Ba2Lu2Ag2SeS5 (Cm)

This crystal was derived from SrLaAgSe3 (C2/m) by replacing 83.3% of the Se by S in an ordered pattern, then replacing Sr by Ba, then replacing La by Lu.

Structure relaxed by r2SCAN in our DFT code. Also run on that structure: the hybrid HSE06 (our DFT code). Relaxed separately: PBEsol (our DFT code) and the machine-learned potential MACE-MPA-0.

Computing times, on virtual CPUs of a shared AMD EPYC server
Method | k-points | One run
r2SCAN (our DFT code) | 6×3×6 | 3.2 min on 1 CPU
PBEsol (our DFT code) | 6×3×6 | 1.7 min on 1 CPU
r2SCAN+SOC (our DFT code) | 6×3×6 | 3.8 min on 4 CPUs
TM (VASP) | 6×3×6 | not given
HSE06 (our DFT code) | 3×2×3 | 1.7 min on 2 CPUs
DD-RSH-CAM (our DFT code) | 3×2×3 | 92 s on 2 CPUs
MACE-MPA-0 | n/a | under 1 s on 1 CPU
One run is the wall time to compute the 12-atom cell from scratch, at fixed geometry with those k-points, plus any analysis of its bands, orbitals and charges, which differs between methods. One run of DD-RSH-CAM (our DFT code) leaves out the run for its permittivity.

The formation energy's elemental references include the S8 molecule.

Monoclinic, Cm (No. 8), with a = 17.388 Å, b = 4.033 Å, c = 8.630 Å, β = 103.1°
S 2a (0.9993, 0, 0.997), 2a (0.5003, 0, 0.505), 2a (0.8245, 0, 0.628), 2a (0.1765, 0, 0.797), 2a (0.8264, 0, 0.207)
Se 2a (0.1708, 0, 0.365)
Ba 2a (0.3641, 0, 0.931), 2a (0.6354, 0, 0.061)
Ag 2a (0.0143, 0, 0.710), 2a (0.9847, 0, 0.290)
Lu 2a (0.3395, 0, 0.423), 2a (0.6641, 0, 0.586)

Ag has 4 S at 2.55 to 2.75 Å.

Property | r2SCAN | HSE06 | PBEsol | MACE-MPA-0
Band gap (eV) | 1.34 | 1.95 | 0.85 | n/a
Formation energy (eV/atom) | −1.838 | n/a | −1.607 | −1.579
Volume per atom (Å³) | 24.56 | n/a | 23.53 | 24.84
Bulk modulus (GPa) | n/a | n/a | 63 | 54
Harmonic-mean electron mass (m_e) | 0.451 | n/a | 0.417 | n/a
Harmonic-mean hole mass (m_e) | 0.56 | n/a | 0.46 | n/a

In r2SCAN the gap is indirect; the valence edge is mainly S p and Ag d; the conduction edge is mainly Lu d and Ba d.

At 0 K, r2SCAN finds a vibration that is very soft or unstable.